Computed properties of Al12As9SbP2 (Pm)

This crystal was built from Al4As3Sb (Pmm2; itself made from In4PAs3 by substitution) by replacing 66.7% of the Sb by P in an ordered pattern.

PBE: plane-wave DFT (our DFT code), gave the structure
HSE06: hybrid DFT (VASP), at the PBE geometry
PET-MAD-S 1.6: machine-learned potential, relaxed for itself

Computing times, on virtual CPUs of a shared Intel Xeon (Granite Rapids) server
Method | k-points | One run
PBE (our DFT code) | 3×3×2 | 3.3 min on 1 CPU
MS2 (VASP) | 3×3×2 | not given
HSE06 (VASP) | 2×2×1 | not given
PET-MAD-S 1.6 | n/a | under 1 s on 1 CPU
One run is the wall time to compute the 24-atom cell from scratch, at fixed geometry with those k-points, plus any analysis of its bands, orbitals and charges, which differs between methods.

The formation energy's elemental references include orthorhombic P.

Property | PBE | HSE06 | PET-MAD-S 1.6
Band gap (eV) | 1.29 | 1.97 | n/a
Formation energy (eV/atom) | −0.474 | n/a | −0.589
Volume per atom (Å³) | 23.52 | n/a | 23.01
Bulk modulus (GPa) | n/a | n/a | 67

In PBE the gap is nearly direct in this ordered cell; the valence edge is mainly As p and Sb p; the conduction edge is mainly Al p and As s.

At 0 K, PET-MAD-S 1.6 finds no imaginary vibration in a supercell of 48 atoms. Its PBE energy of mixing from Al4As3Sb and Al4As3P in the Pmm2 structure is +4 meV/atom.

Monoclinic, Pm (No. 6), with a = 7.014 Å, b = 8.112 Å, c = 9.922 Å, β = 90.1°
Al 2c (0.664, 0.258, 0.332), 2c (0.995, 0.254, 0.996), 2c (0.341, 0.238, 0.672), 1a (0.499, 0, 0.005), 1a (0.836, 0, 0.665), 1a (0.166, 0, 0.331), 1b (0.509, 1/2, 0.004), 1b (0.815, 1/2, 0.678), 1b (0.175, 1/2, 0.317)
As 2c (0.335, 0.251, 0.922), 2c (0.667, 0.249, 0.583), 2c (0.998, 0.250, 0.245), 1a (0.503, 0, 0.254), 1a (0.831, 0, 0.914), 1a (0.167, 0, 0.582)
P 1b (0.504, 1/2, 0.247), 1b (0.831, 1/2, 0.920)
Sb 1b (0.165, 1/2, 0.583)